Relaxed structures: CoGe2

Superlattices of CoGe2 and CoSi2 were built with (001) interfaces. Each has n planes of Ge and then n of Si, and n was varied. Each stands free: its atoms and lattice relaxed, so the two kinds of layer share one in-plane lattice. The two pure crystals are given unstrained, in the same structure.

CoSiGe (P4/mbm), 1 + 1 superlattice, relaxed in PBEsol (VASP):
{"group": "P4/mbm", "cell": {"a": 5.563, "c": 4.921}, "sites": [["Co", "4e", 0, 0, 0.2443], ["Ge", "4h", 0.1601, 0.6601, 0.5], ["Si", "4g", 0.1574, 0.3426, 0]]}

CoSiGe (P4/nbm), 2 + 2 superlattice, relaxed in PBEsol (VASP):
{"group": "P4/nbm", "origin": 2, "cell": {"a": 5.56, "c": 9.842}, "sites": [["Co", "2a", 0.25, 0.25, 0], ["Co", "2b", 0.25, 0.25, 0.5], ["Co", "4g", 0.25, 0.25, 0.2569], ["Ge", "8m", 0.0901, 0.5901, 0.1307], ["Si", "8m", 0.0921, 0.5921, 0.6177]]}

CoSi2 (I4/mcm), relaxed in r2SCAN (VASP):
{"group": "I4/mcm", "cell": {"a": 5.436, "c": 4.803}, "sites": [["Co", "4a", 0, 0, 0.25], ["Si", "8h", 0.1582, 0.3418, 0.5]]}
